Relaxed structures: In2GaSb3

In In2GaSb3, every Ga atom was replaced by B or Al. Each began in the structure of In2GaSb3, and the atoms and the lattice relaxed within its symmetry.

In2AlSb3 (I-4m2), held on the lattice of In2GaSb3, relaxed in PBEsol (VASP):
{"group": "I-4m2", "cell": {"a": 4.529, "c": 19.076}, "sites": [["Al", "2a", 0, 0, 0], ["In", "4e", 0, 0, 0.3365], ["Sb", "2c", 0, 0.5, 0.25], ["Sb", "4f", 0, 0.5, 0.5764]]}
